Tetragonal Sn4GeTe5 from first principles

The starting structure is a calculated one from the Alexandria database (agm006086165).

Method
The geometry is from HSE06 (our DFT code, 420 eV cutoff) under symmetry constraints. Values from r2SCAN (our DFT code), the machine-learned potential PET-OMAD-S and PBEsol (our DFT code) follow a separate relaxation.

Computing times, on virtual CPUs of a shared AMD EPYC server
Method | k-points | One run
HSE06 (our DFT code) | 5×5×5 | 66 s on 8 CPUs
HSE06 (VASP) | 3×3×3 | not given
PBEsol (our DFT code) | 5×5×5 | 63 s on 1 CPU
r2SCAN (our DFT code) | 5×5×5 | 90 s on 1 CPU
rMGGAC (VASP) | 5×5×5 | not given
HSEsol (VASP) | 3×3×3 | not given
PET-OMAD-S | n/a | under 1 s on 1 CPU
One run is the wall time to compute the 10-atom cell from scratch, at fixed geometry with those k-points, plus any analysis of its bands, orbitals and charges, which differs between methods. Semilocal runs correct the energies, forces and stresses of HSE06 (VASP) for a coarse k-mesh, and a single run's time leaves them out.

Spin-orbit coupling is left out of the properties listed below, though the crystal holds Te.

Structure
The crystal is tetragonal (I4). Its primitive cell in extended XYZ format, in Å:
10
Lattice="-4.9702 4.9702 3.178 4.9702 -4.9702 3.178 4.9702 4.9702 -3.178" pbc="T T T"
Ge 0 0 3.32
Sn 2.992 0.973 0.02
Sn 0.973 6.949 0.02
Sn 1.979 3.997 3.198
Sn 3.997 -1.979 3.198
Te 0 0 6.095
Te 2.885 0.975 3.031
Te 5.945 2.086 -0.147
Te 2.086 3.996 -0.147
Te -0.975 2.885 3.031

Sn has 6 Te at 3.01 to 3.35 Å; Ge has 6 Te at 2.78 to 3.58 Å.

Properties
Band gap (eV): HSE06 gives 0.70, r2SCAN gives 0.61, PBEsol gives 0.25
Formation energy (eV/atom): HSE06 gives −0.220, r2SCAN gives −0.208, PET-OMAD-S gives −0.250, PBEsol gives −0.244
Volume per atom (Å³): HSE06 gives 31.40, r2SCAN gives 31.66, PET-OMAD-S gives 30.02, PBEsol gives 30.16
Bulk modulus (GPa): PET-OMAD-S gives 38, PBEsol gives 44
Harmonic-mean electron mass (m_e): r2SCAN gives 0.187
Harmonic-mean hole mass (m_e): r2SCAN gives 0.12
Shear modulus (GPa): PET-OMAD-S gives 20, PBEsol gives 27

In HSE06 the gap is nearly direct.

Experiment
A sample of this composition has been made, with a cell that fits Fm-3m (Cooling, 2023).

Stability
The polar vibrations of monochalcogenides of Ge, Sn or Pb are sensitive to the pseudopotential, the basis and, with a narrow gap or none, the k-mesh. Under one functional, two programs can differ on them by tens of cm⁻¹, and even on whether the cell is stable, so a difference between methods needn't come from the functional. At 0 K, PBEsol finds no imaginary vibration at the zone centre.